Computed properties of PtCu2Te6 (P-31m)

The starting structure is a calculated one from the Alexandria database (agm005786645).

VASP relaxed the cell in r2SCAN, with PBE PAW potentials (Cu, Te, Pt), a 500 eV cutoff, Gaussian smearing of 0.1 eV. A copy was also relaxed with PBEsol (VASP) and the machine-learned potential SevenNet-0.

Computing times, on virtual CPUs of a shared Intel Xeon server
Method | k-points | One run
r2SCAN (VASP) | 6×6×7 | not given
r2SCAN (GPAW) | 6×6×7 | 4.2 min on 8 CPUs
PBEsol (VASP) | 6×6×7 | not given
r2SCAN-L (VASP) | 6×6×7 | not given
SevenNet-0 | n/a | under 1 s on 1 CPU
PBEsol+DMFT (w2dynamics) | 6×6×6 | not given
One run is the wall time to compute the 9-atom cell from scratch, at fixed geometry with those k-points, plus any analysis of its bands, orbitals and charges, which differs between methods. DMFT's k-points and times are for primitive cells, which can have fewer atoms, and one run covers its bands and all the iterations of its loop.

The density of states is a broadened average over interpolated bands, and can be 20% or more from the value at the Fermi level itself.

Property | Method and value
Formation energy (eV/atom) | r2SCAN gives −0.144, PBEsol gives −0.162, SevenNet-0 gives −0.176
Volume per atom (Å³) | r2SCAN gives 24.28, PBEsol gives 23.30, SevenNet-0 gives 24.38
Density of states at E_F (states/eV per atom) | r2SCAN gives 0.45, PBEsol gives 0.47

It has no band gap in r2SCAN. Dynamical mean-field theory (PBEsol+DMFT in w2dynamics; U = 9.4 eV and J = 0.98 eV on Cu d; a static U of 2 eV on Te p) describes the paramagnet at 600 K. Such results depend on U and J, and some true Mott insulators stay metals. The paramagnet is a Fermi liquid. It has a mass enhancement of 1.0 and no large unscreened d moment.

At 0 K, SevenNet-0 finds a vibration that is very soft or unstable.

The crystal is trigonal (P-31m). Its primitive cell in fractional coordinates:
a, b, c = 6.973, 6.973, 5.189 Å; α, β, γ = 90°, 90°, 120°
Cu 0.3333 0.6667 0
Cu 0.6667 0.3333 0
Te 0.33 0 0.267
Te 0.67 0 0.733
Te 0 0.33 0.267
Te 0 0.67 0.733
Te 0.67 0.67 0.267
Te 0.33 0.33 0.733
Pt 0 0 0